ZrV2C (P63/mmc)

This crystal was derived from ZrW2C (P63/mmc; itself made from Ti2AlC by substitution) by replacing W by V.

Structure relaxed by r2SCAN in our DFT code. Relaxed separately: the hybrid HSE06 (our DFT code), PBEsol (our DFT code) and the hybrid HSE12s+SOC (our DFT code).

Computing times, on virtual CPUs of a shared AMD EPYC server
Method | k-points | One run
r2SCAN (our DFT code) | 13×13×2 | 37 s on 1 CPU
r2SCAN (GPAW) | 13×13×2 | not given
PBEsol (our DFT code) | 13×13×2 | 19 s on 1 CPU
SCAN+rVV10 (VASP) | 13×13×2 | not given
r2SCAN+SOC (our DFT code) | 13×13×2 | 71 s on 1 CPU
HSE06 (our DFT code) | 11×11×2 | 26 s on 4 CPUs
HSE12s+SOC (our DFT code) | 11×11×2 | 2.2 min on 12 CPUs
PBEsol+DMFT (w2dynamics) | 18×18×4 | not given
One run is the wall time to compute the 8-atom cell from scratch, at fixed geometry with those k-points, plus any analysis of its bands, orbitals and charges, which differs between methods. DMFT's k-points and times are for primitive cells, which can have fewer atoms, and one run covers its bands and all the iterations of its loop.

A machine-learned potential finds that this structure, once disturbed, distorts and gains at least 31 meV per atom. The formation energy's elemental references include diamond-cubic C. HSE06 tends to make a metal's bands too wide and its moments too large, so a GGA is often nearer to measurement. HSE12s+SOC tends to make a metal's bands too wide and its moments too large, so a GGA is often nearer to measurement. HSE12s is a refit of the screened hybrid HSE06, with more exact exchange of half the range. The density of states is a broadened average over interpolated bands, and can be 20% or more from the value at the Fermi level itself.

The crystal is hexagonal (P63/mmc). Its primitive cell in fractional coordinates:
a, b, c = 2.949, 2.949, 14.621 Å; α, β, γ = 90°, 90°, 120°
C 0 0 0
C 0 0 0.5
Zr 0.3333 0.6667 0.75
Zr 0.6667 0.3333 0.25
V 0.3333 0.6667 0.0755
V 0.6667 0.3333 0.5755
V 0.6667 0.3333 0.9245
V 0.3333 0.6667 0.4245

Formation energy (eV/atom): r2SCAN gives −0.294, HSE06 gives −0.289, PBEsol gives −0.275
Volume per atom (Å³): r2SCAN gives 13.76, HSE06 gives 13.51, PBEsol gives 13.45, HSE12s+SOC gives 13.45
Density of states at E_F (states/eV per atom): r2SCAN gives 1.22, HSE06 gives 0.81, PBEsol gives 1.31, HSE12s+SOC gives 0.83
Highest phonon at Γ (cm⁻¹): PBEsol gives 694

It has no band gap in r2SCAN, and the states at the Fermi level are mainly V d. It has none in HSE06 or HSE12s+SOC either. Dynamical mean-field theory (PBEsol+DMFT in w2dynamics; U = 4.9 eV and J = 0.64 eV on V d) describes the paramagnet at 600 K. Such results depend on U and J. The paramagnet is a Fermi liquid. It has a mass enhancement of 1.2 and no large unscreened d moment.

At 0 K, PBEsol finds it unstable, with imaginary vibration at the zone centre (down to 87i cm⁻¹).